Relaxed structures: PbSi5C6

One point defect at a time was put into PbSi5C6: Si-on-C antisite (site 1 of 6); Si-on-C antisite (site 2 of 6); Cu interstitial. The perfect cell has 36 atoms. Its lattice was held, and the atoms relaxed.

A neutral Si-on-C antisite (site 1 of 6) in PbSi5C6 (P3m1), 36-atom cell, relaxed in PBEsol (GPAW):
{"group": "P31m", "cell": {"a": 5.509, "c": 15.781}, "sites": [["C", "1a", 0, 0, 0.6141], ["C", "2b", "1/3", "2/3", 0.1356], ["C", "2b", "1/3", "2/3", 0.6137], ["C", "3c", 0, 0.3309, 0.4567], ["C", "3c", 0, 0.3316, 0.7661], ["C", "3c", 0, 0.6589, 0.3005], ["C", "3c", 0, 0.6619, 0.9741], ["Pb", "3c", 0, 0.6641, 0.8313], ["Si", "1a", 0, 0, 0.0002], ["Si", "1a", 0, 0, 0.139], ["Si", "1a", 0, 0, 0.4956], ["Si", "2b", "1/3", "2/3", 0.0137], ["Si", "2b", "1/3", "2/3", 0.4945], ["Si", "3c", 0, 0.331, 0.3382], ["Si", "3c", 0, 0.3328, 0.6511], ["Si", "3c", 0, 0.6218, 0.1812]]}

A neutral Si-on-C antisite (site 2 of 6) in PbSi5C6 (P3m1), 36-atom cell, relaxed in PBEsol (GPAW):
{"group": "P31m", "cell": {"a": 5.509, "c": 15.781}, "sites": [["C", "1a", 0, 0, 0.1368], ["C", "2b", "1/3", "2/3", 0.1368], ["C", "2b", "1/3", "2/3", 0.6115], ["C", "3c", 0, 0.3393, 0.4492], ["C", "3c", 0, 0.342, 0.7726], ["C", "3c", 0, 0.6683, 0.2929], ["C", "3c", 0, 0.6683, 0.982], ["Pb", "3c", 0, 0.6708, 0.8392], ["Si", "1a", 0, 0, 0.018], ["Si", "1a", 0, 0, 0.4788], ["Si", "1a", 0, 0, 0.6192], ["Si", "2b", "1/3", "2/3", 0.0173], ["Si", "2b", "1/3", "2/3", 0.4907], ["Si", "3c", 0, 0.3365, 0.3306], ["Si", "3c", 0, 0.3828, 0.6577], ["Si", "3c", 0, 0.6675, 0.1743]]}

A neutral Cu interstitial in PbSi5C6 (P3m1), 36-atom cell, relaxed in PBEsol (GPAW):
{"group": "P31m", "cell": {"a": 5.509, "c": 15.781}, "sites": [["C", "1a", 0, 0, 0.4526], ["C", "1a", 0, 0, 0.7525], ["C", "2b", "1/3", "2/3", 0.4516], ["C", "2b", "1/3", "2/3", 0.76], ["C", "3c", 0, 0.3322, 0.9921], ["C", "3c", 0, 0.3326, 0.2977], ["C", "3c", 0, 0.664, 0.6072], ["C", "3c", 0, 0.6646, 0.1442], ["Cu", "1a", 0, 0, 0.9315], ["Pb", "3c", 0, 0.3319, 0.8234], ["Si", "1a", 0, 0, 0.3345], ["Si", "1a", 0, 0, 0.6399], ["Si", "2b", "1/3", "2/3", 0.3339], ["Si", "2b", "1/3", "2/3", 0.6444], ["Si", "3c", 0, 0.3322, 0.1798], ["Si", "3c", 0, 0.6557, 0.0261], ["Si", "3c", 0, 0.6651, 0.4888]]}
